Relaxed structures: Cu7BiO12

One point defect at a time was put into Cu7BiO12: Bi-on-Cu antisite (4-fold site); Cu vacancy (6-fold site). The perfect cell has 40 atoms. Its lattice was held, and the atoms relaxed.

A neutral Bi-on-Cu antisite (4-fold site) in Cu7BiO12 (Im-3), 40-atom cell, relaxed in r2SCAN:
{"group": "Pmm2", "cell": {"a": 7.267, "b": 7.267, "c": 7.267}, "sites": [["Bi", "1a", 0, 0, 0.5216], ["Bi", "1b", 0, 0.5, 0.057], ["Bi", "1d", 0.5, 0.5, 0.9985], ["Cu", "1a", 0, 0, 0.9984], ["Cu", "1b", 0, 0.5, 0.4986], ["Cu", "1c", 0.5, 0, 0.5043], ["Cu", "1c", 0.5, 0, 0.9981], ["Cu", "1d", 0.5, 0.5, 0.4973], ["Cu", "4i", 0.2547, 0.2494, 0.7449], ["Cu", "4i", 0.2591, 0.2401, 0.2544], ["O", "2e", 0.1708, 0, 0.8047], ["O", "2e", 0.1727, 0, 0.1875], ["O", "2f", 0.3283, 0.5, 0.3085], ["O", "2f", 0.3284, 0.5, 0.6851], ["O", "2g", 0, 0.3123, 0.6712], ["O", "2g", 0, 0.3242, 0.3127], ["O", "2h", 0.5, 0.1819, 0.1751], ["O", "2h", 0.5, 0.1869, 0.8253], ["O", "4i", 0.2071, 0.3132, 0.9994], ["O", "4i", 0.3125, 0.1716, 0.5009]]}

A neutral Bi-on-Cu antisite (4-fold site) in Cu7BiO12 (Im-3), 40-atom cell, relaxed in PBEsol:
{"group": "Pmm2", "cell": {"a": 7.26, "b": 7.26, "c": 7.26}, "sites": [["Bi", "1a", 0, 0, 0.5164], ["Bi", "1b", 0, 0.5, 0.0546], ["Bi", "1d", 0.5, 0.5, 0.9974], ["Cu", "1a", 0, 0, 0.999], ["Cu", "1b", 0, 0.5, 0.4987], ["Cu", "1c", 0.5, 0, 0.5045], ["Cu", "1c", 0.5, 0, 0.9977], ["Cu", "1d", 0.5, 0.5, 0.4975], ["Cu", "4i", 0.2542, 0.2489, 0.745], ["Cu", "4i", 0.2591, 0.2408, 0.2544], ["O", "2e", 0.1705, 0, 0.8054], ["O", "2e", 0.1712, 0, 0.1901], ["O", "2f", 0.3284, 0.5, 0.3084], ["O", "2f", 0.3286, 0.5, 0.6858], ["O", "2g", 0, 0.3128, 0.6721], ["O", "2g", 0, 0.3235, 0.3133], ["O", "2h", 0.5, 0.1823, 0.1743], ["O", "2h", 0.5, 0.187, 0.8251], ["O", "4i", 0.2088, 0.3116, 0.9992], ["O", "4i", 0.3118, 0.1711, 0.5009]]}

A neutral Cu vacancy (6-fold site) in Cu7BiO12 (Im-3), 40-atom cell, relaxed in r2SCAN:
{"group": "R-3", "cell": {"a": 10.277, "c": 12.586}, "sites": [["Bi", "6c", 0, 0, 0.2164], ["Cu", "3b", 0, 0, 0.5], ["Cu", "9d", 0, 0.5, 0.5], ["Cu", "9e", 0, 0.5, 0], ["Cu", "18f", 0.0002, 0.496, 0.2486], ["O", "18f", 0.0105, 0.165, 0.4152], ["O", "18f", 0.0194, 0.175, 0.9091], ["O", "18f", 0.0434, 0.2656, 0.7015], ["O", "18f", 0.0483, 0.2628, 0.2033]]}

A neutral Cu vacancy (6-fold site) in Cu7BiO12 (Im-3), 40-atom cell, relaxed in PBEsol:
{"group": "R-3", "cell": {"a": 10.268, "c": 12.575}, "sites": [["Bi", "6c", 0, 0, 0.2186], ["Cu", "3b", 0, 0, 0.5], ["Cu", "9d", 0, 0.5, 0.5], ["Cu", "9e", 0, 0.5, 0], ["Cu", "18f", 0.0001, 0.4961, 0.2487], ["O", "18f", 0.011, 0.1656, 0.4152], ["O", "18f", 0.0189, 0.1746, 0.9099], ["O", "18f", 0.0435, 0.263, 0.7017], ["O", "18f", 0.0478, 0.2615, 0.2031]]}
